Relaxed structures: PtS2

Biaxial strain was applied to PtS2 in the (0001) plane. Positive strain is tensile. The atoms and the rest of the lattice relaxed, so that the only stress is the imposed one.

PtS2 (P63mc), -0.8% biaxial strain in the (0001) plane, relaxed in r2SCAN+D3(BJ) (VASP):
{"group": "P6_3mc", "cell": {"a": 3.509, "c": 10.708}, "sites": [["Pt", "2b", "1/3", "2/3", 0.9999], ["S", "2a", 0, 0, 0.1167], ["S", "2b", "1/3", "2/3", 0.3835]]}

PtS2 (P63mc), -0.8% biaxial strain in the (0001) plane, relaxed in rev-vdW-DF2 (Quantum ESPRESSO):
{"group": "P6_3mc", "cell": {"a": 3.535, "c": 10.573}, "sites": [["Pt", "2b", "1/3", "2/3", 0.9998], ["S", "2a", 0, 0, 0.1186], ["S", "2b", "1/3", "2/3", 0.3816]]}

PtS2 (P63mc), -0.8% biaxial strain in the (0001) plane, relaxed in LDA (VASP):
{"group": "P6_3mc", "cell": {"a": 3.507, "c": 10.183}, "sites": [["Pt", "2b", "1/3", "2/3", 0.9998], ["S", "2a", 0, 0, 0.1204], ["S", "2b", "1/3", "2/3", 0.3799]]}

PtS2 (P63mc), +0.8% biaxial strain in the (0001) plane, relaxed in r2SCAN+D3(BJ) (VASP):
{"group": "P6_3mc", "cell": {"a": 3.565, "c": 10.498}, "sites": [["Pt", "2b", "1/3", "2/3", 0.9999], ["S", "2a", 0, 0, 0.1161], ["S", "2b", "1/3", "2/3", 0.3841]]}

PtS2 (P63mc), +0.8% biaxial strain in the (0001) plane, relaxed in rev-vdW-DF2 (Quantum ESPRESSO):
{"group": "P6_3mc", "cell": {"a": 3.592, "c": 10.355}, "sites": [["Pt", "2b", "1/3", "2/3", 0.9998], ["S", "2a", 0, 0, 0.118], ["S", "2b", "1/3", "2/3", 0.3822]]}

PtS2 (P63mc), +0.8% biaxial strain in the (0001) plane, relaxed in LDA (VASP):
{"group": "P6_3mc", "cell": {"a": 3.564, "c": 9.972}, "sites": [["Pt", "2b", "1/3", "2/3", 0.9998], ["S", "2a", 0, 0, 0.1196], ["S", "2b", "1/3", "2/3", 0.3806]]}

PtS2 (P63mc), +1.6% biaxial strain in the (0001) plane, relaxed in r2SCAN+D3(BJ) (VASP):
{"group": "P6_3mc", "cell": {"a": 3.594, "c": 10.396}, "sites": [["Pt", "2b", "1/3", "2/3", 0.9999], ["S", "2a", 0, 0, 0.1158], ["S", "2b", "1/3", "2/3", 0.3845]]}

PtS2 (P63mc), +1.6% biaxial strain in the (0001) plane, relaxed in rev-vdW-DF2 (Quantum ESPRESSO):
{"group": "P6_3mc", "cell": {"a": 3.621, "c": 10.251}, "sites": [["Pt", "2b", "1/3", "2/3", 0.9998], ["S", "2a", 0, 0, 0.1177], ["S", "2b", "1/3", "2/3", 0.3825]]}

PtS2 (P63mc), +1.6% biaxial strain in the (0001) plane, relaxed in LDA (VASP):
{"group": "P6_3mc", "cell": {"a": 3.592, "c": 9.872}, "sites": [["Pt", "2b", "1/3", "2/3", 0.9999], ["S", "2a", 0, 0, 0.1192], ["S", "2b", "1/3", "2/3", 0.381]]}

PtS2 (P63mc), +1.6% biaxial strain in the (0001) plane, relaxed in r2SCAN+rVV10 (VASP):
{"group": "P6_3mc", "cell": {"a": 3.597, "c": 10.463}, "sites": [["Pt", "2b", "1/3", "2/3", 0.9999], ["S", "2a", 0, 0, 0.1153], ["S", "2b", "1/3", "2/3", 0.3849]]}

PtS2 (P63mc), +1.6% biaxial strain in the (0001) plane, other dimensions held, relaxed in r2SCAN+D3(BJ) (VASP):
{"group": "P6_3mc", "cell": {"a": 3.594, "c": 10.602}, "sites": [["Pt", "2b", "1/3", "2/3", 0.9999], ["S", "2a", 0, 0, 0.1138], ["S", "2b", "1/3", "2/3", 0.3864]]}

PtS2 (P63mc), +1.6% biaxial strain in the (0001) plane, other dimensions held, relaxed in rev-vdW-DF2 (Quantum ESPRESSO):
{"group": "P6_3mc", "cell": {"a": 3.621, "c": 10.462}, "sites": [["Pt", "2b", "1/3", "2/3", 0.9999], ["S", "2a", 0, 0, 0.1156], ["S", "2b", "1/3", "2/3", 0.3846]]}

PtS2 (P63mc), +1.6% biaxial strain in the (0001) plane, other dimensions held, relaxed in LDA (VASP):
{"group": "P6_3mc", "cell": {"a": 3.592, "c": 10.077}, "sites": [["Pt", "2b", "1/3", "2/3", 0.9999], ["S", "2a", 0, 0, 0.117], ["S", "2b", "1/3", "2/3", 0.3832]]}
